Relaxed structures: SnGe3O8

In SnGe3O8, one Ge atom in 6 (site 2 of 2) was replaced by B, Al or Bi. All runs used one cell of 24 atoms, in which the atoms and the lattice relaxed.

SnGe3O8 (C2), relaxed in HSE06:
{"group": "C2", "cell": {"a": 7.288, "b": 7.283, "c": 7.502, "beta": 90.15}, "sites": [["Ge", "2a", 0, 0.6797, 0], ["Ge", "4c", 0.1793, 0.9999, 0.7629], ["O", "4c", 0.0364, 0.1868, 0.7229], ["O", "4c", 0.0445, 0.8076, 0.809], ["O", "4c", 0.1848, 0.5368, 0.0494], ["O", "4c", 0.205, 0.4717, 0.4382], ["Sn", "2b", 0, 0.3147, 0.5]]}

SnGe3O8 (C2), relaxed in HISS:
{"group": "C2", "cell": {"a": 7.339, "b": 7.328, "c": 7.478, "beta": 90.18}, "sites": [["Ge", "2a", 0, 0.6825, 0], ["Ge", "4c", 0.1822, 0.9998, 0.7625], ["O", "4c", 0.0415, 0.1829, 0.7182], ["O", "4c", 0.0503, 0.8111, 0.8131], ["O", "4c", 0.181, 0.5424, 0.054], ["O", "4c", 0.2016, 0.466, 0.4353], ["Sn", "2b", 0, 0.3132, 0.5]]}

B substituting for Ge (site 2 of 2) in SnGe3O8 (C2), 1 in 6, spin-polarized, relaxed in HSE06:
{"group": "C2", "cell": {"a": 16.056, "b": 7.28, "c": 6.998, "beta": 114.41}, "sites": [["B", "2b", 0, 0.1985, 0.5], ["Ge", "2a", 0, 0.6836, 0], ["Ge", "4c", 0.1121, 0.0108, 0.3184], ["Ge", "4c", 0.1164, 0.4805, 0.7699], ["O", "4c", 0.0093, 0.0569, 0.3547], ["O", "4c", 0.0285, 0.5374, 0.8419], ["O", "4c", 0.0832, 0.2971, 0.5978], ["O", "4c", 0.0926, 0.818, 0.1586], ["O", "4c", 0.1283, 0.1985, 0.1839], ["O", "4c", 0.1413, 0.6701, 0.6509], ["O", "4c", 0.2154, 0.992, 0.5359], ["O", "4c", 0.2209, 0.4388, 0.9829], ["Sn", "4c", 0.2463, 0.3087, 0.2423]]}

B substituting for Ge (site 2 of 2) in SnGe3O8 (C2), 1 in 6, spin-polarized, relaxed in PBEsol:
{"group": "C2", "cell": {"a": 16.216, "b": 6.895, "c": 6.877, "beta": 114.7}, "sites": [["B", "2b", 0, 0.1689, 0.5], ["Ge", "2a", 0, 0.6747, 0], ["Ge", "4c", 0.1114, 0.0157, 0.304], ["Ge", "4c", 0.1138, 0.4818, 0.7661], ["O", "4c", 0.0091, 0.0384, 0.3402], ["O", "4c", 0.0192, 0.5241, 0.819], ["O", "4c", 0.0843, 0.2775, 0.5978], ["O", "4c", 0.0984, 0.8107, 0.1406], ["O", "4c", 0.1258, 0.2165, 0.1633], ["O", "4c", 0.1335, 0.6827, 0.6329], ["O", "4c", 0.2186, 0.006, 0.5214], ["O", "4c", 0.2221, 0.4609, 0.9806], ["Sn", "4c", 0.249, 0.314, 0.2465]]}

B substituting for Ge (site 2 of 2) in SnGe3O8 (C2), 1 in 6, spin-polarized, relaxed in r2SCAN:
{"group": "C2", "cell": {"a": 15.99, "b": 6.965, "c": 6.873, "beta": 114.59}, "sites": [["B", "2b", 0, 0.1749, 0.5], ["Ge", "2a", 0, 0.6731, 0], ["Ge", "4c", 0.1121, 0.0129, 0.3034], ["Ge", "4c", 0.1141, 0.482, 0.7625], ["O", "4c", 0.009, 0.0411, 0.3423], ["O", "4c", 0.0204, 0.5247, 0.8221], ["O", "4c", 0.0849, 0.281, 0.597], ["O", "4c", 0.0977, 0.8106, 0.1419], ["O", "4c", 0.126, 0.211, 0.1638], ["O", "4c", 0.134, 0.6828, 0.6348], ["O", "4c", 0.2188, 0.0025, 0.5224], ["O", "4c", 0.2222, 0.4605, 0.9795], ["Sn", "4c", 0.2487, 0.3168, 0.2437]]}

B substituting for Ge (site 2 of 2) in SnGe3O8 (C2), 1 in 6, spin-polarized, relaxed in HISS:
{"group": "C2", "cell": {"a": 15.965, "b": 7.33, "c": 6.982, "beta": 114.18}, "sites": [["B", "2b", 0, 0.2035, 0.5], ["Ge", "2a", 0, 0.6856, 0], ["Ge", "4c", 0.1116, 0.0106, 0.3213], ["Ge", "4c", 0.1176, 0.48, 0.7707], ["O", "4c", 0.0094, 0.0601, 0.3582], ["O", "4c", 0.0326, 0.542, 0.8491], ["O", "4c", 0.0828, 0.3017, 0.5971], ["O", "4c", 0.0899, 0.8202, 0.1627], ["O", "4c", 0.1295, 0.1958, 0.1905], ["O", "4c", 0.1447, 0.666, 0.6554], ["O", "4c", 0.2136, 0.9886, 0.5381], ["O", "4c", 0.2201, 0.4319, 0.9826], ["Sn", "4c", 0.2454, 0.3084, 0.2424]]}

Al substituting for Ge (site 2 of 2) in SnGe3O8 (C2), 1 in 6, spin-polarized, relaxed in HSE06:
{"group": "C2", "cell": {"a": 16.431, "b": 7.567, "c": 7.294, "beta": 114.81}, "sites": [["Al", "2b", 0, 0.1999, 0.5], ["Ge", "2a", 0, 0.6861, 0], ["Ge", "4c", 0.1197, 0.4995, 0.7993], ["Ge", "4c", 0.1208, 0.9904, 0.3045], ["O", "4c", 0.0246, 0.5502, 0.8391], ["O", "4c", 0.0267, 0.0423, 0.3539], ["O", "4c", 0.0944, 0.3156, 0.6486], ["O", "4c", 0.0948, 0.812, 0.14], ["O", "4c", 0.1368, 0.1775, 0.1849], ["O", "4c", 0.144, 0.681, 0.6833], ["O", "4c", 0.2166, 0.4704, 0.0225], ["O", "4c", 0.2209, 0.9578, 0.5143], ["Sn", "4c", 0.2462, 0.3104, 0.2473]]}

Al substituting for Ge (site 2 of 2) in SnGe3O8 (C2), 1 in 6, spin-polarized, relaxed in PBEsol:
{"group": "C2", "cell": {"a": 16.514, "b": 7.151, "c": 7.181, "beta": 115.53}, "sites": [["Al", "2b", 0, 0.1717, 0.5], ["Ge", "2a", 0, 0.6739, 0], ["Ge", "4c", 0.1183, 0.4999, 0.7927], ["Ge", "4c", 0.1192, 0.9969, 0.2891], ["O", "4c", 0.0196, 0.5301, 0.826], ["O", "4c", 0.0241, 0.0269, 0.3333], ["O", "4c", 0.0978, 0.3007, 0.64], ["O", "4c", 0.1003, 0.7993, 0.1292], ["O", "4c", 0.1345, 0.1919, 0.1583], ["O", "4c", 0.1349, 0.6943, 0.6619], ["O", "4c", 0.2213, 0.4877, 0.0149], ["O", "4c", 0.2237, 0.9788, 0.5057], ["Sn", "4c", 0.2496, 0.3207, 0.2515]]}

Al substituting for Ge (site 2 of 2) in SnGe3O8 (C2), 1 in 6, spin-polarized, relaxed in r2SCAN:
{"group": "C2", "cell": {"a": 16.349, "b": 7.149, "c": 7.181, "beta": 115.67}, "sites": [["Al", "2b", 0, 0.1707, 0.5], ["Ge", "2a", 0, 0.6715, 0], ["Ge", "4c", 0.1182, 0.5002, 0.7899], ["Ge", "4c", 0.1194, 0.9967, 0.287], ["O", "4c", 0.0201, 0.5296, 0.8271], ["O", "4c", 0.024, 0.0274, 0.3329], ["O", "4c", 0.0978, 0.3008, 0.6391], ["O", "4c", 0.1, 0.7993, 0.1295], ["O", "4c", 0.1346, 0.1914, 0.1585], ["O", "4c", 0.1349, 0.6942, 0.6615], ["O", "4c", 0.2211, 0.4871, 0.0132], ["O", "4c", 0.2235, 0.9785, 0.5057], ["Sn", "4c", 0.2497, 0.3237, 0.2508]]}

Al substituting for Ge (site 2 of 2) in SnGe3O8 (C2), 1 in 6, spin-polarized, relaxed in HISS:
{"group": "C2", "cell": {"a": 16.333, "b": 7.678, "c": 7.284, "beta": 114.33}, "sites": [["Al", "2b", 0, 0.2075, 0.5], ["Ge", "2a", 0, 0.6911, 0], ["Ge", "4c", 0.1201, 0.989, 0.3097], ["Ge", "4c", 0.1206, 0.4993, 0.8017], ["O", "4c", 0.0268, 0.0448, 0.3618], ["O", "4c", 0.0273, 0.5584, 0.8443], ["O", "4c", 0.092, 0.8172, 0.1437], ["O", "4c", 0.0928, 0.3216, 0.6496], ["O", "4c", 0.1374, 0.1744, 0.1966], ["O", "4c", 0.1489, 0.675, 0.6917], ["O", "4c", 0.2142, 0.4621, 0.0245], ["O", "4c", 0.2187, 0.9515, 0.5159], ["Sn", "4c", 0.2444, 0.3072, 0.2478]]}

Bi substituting for Ge (site 2 of 2) in SnGe3O8 (C2), 1 in 6, spin-polarized, relaxed in HSE06:
{"group": "C2", "cell": {"a": 17.147, "b": 7.333, "c": 7.569, "beta": 114.22}, "sites": [["Bi", "2b", 0, 0.2207, 0.5], ["Ge", "2a", 0, 0.6837, 0], ["Ge", "4c", 0.1226, 0.9866, 0.298], ["Ge", "4c", 0.1292, 0.5109, 0.8421], ["O", "4c", 0.029, 0.5436, 0.8495], ["O", "4c", 0.0374, 0.0241, 0.3605], ["O", "4c", 0.0923, 0.8076, 0.1309], ["O", "4c", 0.1207, 0.3048, 0.7177], ["O", "4c", 0.1448, 0.1785, 0.1911], ["O", "4c", 0.1469, 0.6904, 0.7127], ["O", "4c", 0.2171, 0.5007, 0.0637], ["O", "4c", 0.2196, 0.9357, 0.4908], ["Sn", "4c", 0.2499, 0.8147, 0.7373]]}

Bi substituting for Ge (site 2 of 2) in SnGe3O8 (C2), 1 in 6, spin-polarized, relaxed in PBEsol:
{"group": "C2", "cell": {"a": 17.076, "b": 7.078, "c": 7.214, "beta": 113.17}, "sites": [["Bi", "2b", 0, 0.2109, 0.5], ["Ge", "2a", 0, 0.6677, 0], ["Ge", "4c", 0.122, 0.9861, 0.2828], ["Ge", "4c", 0.1294, 0.5114, 0.8267], ["O", "4c", 0.0262, 0.5216, 0.8333], ["O", "4c", 0.0309, 0.0065, 0.335], ["O", "4c", 0.0968, 0.7901, 0.1179], ["O", "4c", 0.126, 0.3012, 0.6922], ["O", "4c", 0.1398, 0.1908, 0.1659], ["O", "4c", 0.1409, 0.7074, 0.6895], ["O", "4c", 0.2211, 0.514, 0.0507], ["O", "4c", 0.2229, 0.9589, 0.4813], ["Sn", "4c", 0.2494, 0.3227, 0.2637]]}

Bi substituting for Ge (site 2 of 2) in SnGe3O8 (C2), 1 in 6, spin-polarized, relaxed in r2SCAN:
{"group": "C2", "cell": {"a": 16.969, "b": 6.98, "c": 7.333, "beta": 113.07}, "sites": [["Bi", "2b", 0, 0.2188, 0.5], ["Ge", "2a", 0, 0.6673, 0], ["Ge", "4c", 0.1213, 0.9889, 0.2851], ["Ge", "4c", 0.1311, 0.5068, 0.8316], ["O", "4c", 0.0283, 0.5214, 0.8397], ["O", "4c", 0.0319, 0.0116, 0.3424], ["O", "4c", 0.0954, 0.7935, 0.1216], ["O", "4c", 0.1276, 0.2909, 0.7048], ["O", "4c", 0.1404, 0.1955, 0.1736], ["O", "4c", 0.142, 0.6998, 0.6915], ["O", "4c", 0.2214, 0.9577, 0.4811], ["O", "4c", 0.2221, 0.5136, 0.0513], ["Sn", "4c", 0.2493, 0.8272, 0.734]]}

Bi substituting for Ge (site 2 of 2) in SnGe3O8 (C2), 1 in 6, spin-polarized, relaxed in HISS:
{"group": "C2", "cell": {"a": 17.142, "b": 7.326, "c": 7.632, "beta": 114.24}, "sites": [["Bi", "2b", 0, 0.2279, 0.5], ["Ge", "2a", 0, 0.6869, 0], ["Ge", "4c", 0.1222, 0.988, 0.302], ["Ge", "4c", 0.1296, 0.5087, 0.8464], ["O", "4c", 0.0313, 0.5484, 0.8559], ["O", "4c", 0.0397, 0.0339, 0.368], ["O", "4c", 0.0897, 0.8122, 0.1357], ["O", "4c", 0.1187, 0.3028, 0.724], ["O", "4c", 0.1473, 0.1764, 0.1992], ["O", "4c", 0.1496, 0.6837, 0.7192], ["O", "4c", 0.216, 0.4953, 0.0655], ["O", "4c", 0.217, 0.9299, 0.4924], ["Sn", "4c", 0.2493, 0.8131, 0.7366]]}
